Relaxed structures: Bi

In pure Bi, every Bi atom was replaced by In or Sb. Each began in the structure of Bi, and the atoms and the lattice relaxed within its symmetry.

In (Pm-3m), unstable to distortion according to a learned potential, relaxed in LDA (GPAW):
{"group": "Pm-3m", "cell": {"a": 2.959}, "sites": [["In", "1b", 0.5, 0.5, 0.5]]}

In (Pm-3m), unstable to distortion according to a learned potential, relaxed in SCAN (GPAW):
{"group": "Pm-3m", "cell": {"a": 3.023}, "sites": [["In", "1b", 0.5, 0.5, 0.5]]}

Sb (Pm-3m), unstable to distortion according to a learned potential, relaxed in PW91 (SIESTA):
{"group": "Pm-3m", "cell": {"a": 3.136}, "sites": [["Sb", "1b", 0.5, 0.5, 0.5]]}
